Computed properties of BaSr3Ir8Cu2Sb6 (Fmm2)

This crystal was built from Sr2Rh4CuSb3 (P-4m2) by replacing Rh by Ir, then replacing 25% of the Sr by Ba in an ordered pattern.

VASP relaxed the cell in r2SCAN, with PBE PAW potentials (Cu, Sr_sv, Sb, Ba_sv_GW, Ir), a 520 eV cutoff, Gaussian smearing of 0.1 eV. A copy was also relaxed with PBEsol (VASP) and the machine-learned potential PET-OMat-S.

Computing times, on virtual CPUs of a shared Intel Xeon server
Method | k-points | One run
r2SCAN (VASP) | 5×5×5 | 8.3 min on 16 CPUs
PBEsol (VASP) | 5×5×5 | 3.8 min on 12 CPUs
PET-OMat-S | n/a | under 1 s on 1 CPU
One run is the wall time to compute the 20-atom cell from scratch, at fixed geometry with those k-points, plus any analysis of its bands, orbitals and charges, which differs between methods.

The density of states is a broadened average over interpolated bands, and can be 20% or more from the value at the Fermi level itself.

The crystal is orthorhombic (Fmm2). Its primitive cell in extended XYZ format, in Å:
20
Lattice="-4.3825 4.3968 0 -4.3825 -4.3968 0 4.3825 0 10.9879" pbc="T T T"
Cu -2.167 -2.198 5.513
Cu -2.216 2.198 5.513
Ba -4.383 -2.198 2.894
Sr -4.383 2.198 2.864
Sr 2.191 0 8.124
Sr -2.191 0 8.124
Ir 0 4.367 10.969
Ir 0 0.03 10.969
Ir -2.159 2.198 10.969
Ir 2.159 2.198 10.969
Ir 0 2.198 6.851
Ir 0 -2.198 6.946
Ir -6.574 0 4.102
Ir -2.191 0 4.102
Sb 0 -0.039 5.518
Sb -4.383 0.039 5.518
Sb 0 2.198 9.442
Sb 0 -2.198 9.53
Sb -6.574 0 1.469
Sb -2.191 0 1.469

Formation energy (eV/atom): r2SCAN gives −0.492, PBEsol gives −0.385, PET-OMat-S gives −0.380
Volume per atom (Å³): r2SCAN gives 21.17, PBEsol gives 20.74, PET-OMat-S gives 21.60
Bulk modulus (GPa): PET-OMat-S gives 110
Density of states within 0.4 eV of E_F (states/eV per atom): r2SCAN gives 0.50, PBEsol gives 0.52

It has no band gap in r2SCAN.

At 0 K, PET-OMat-S finds no imaginary vibration in a supercell of 80 atoms.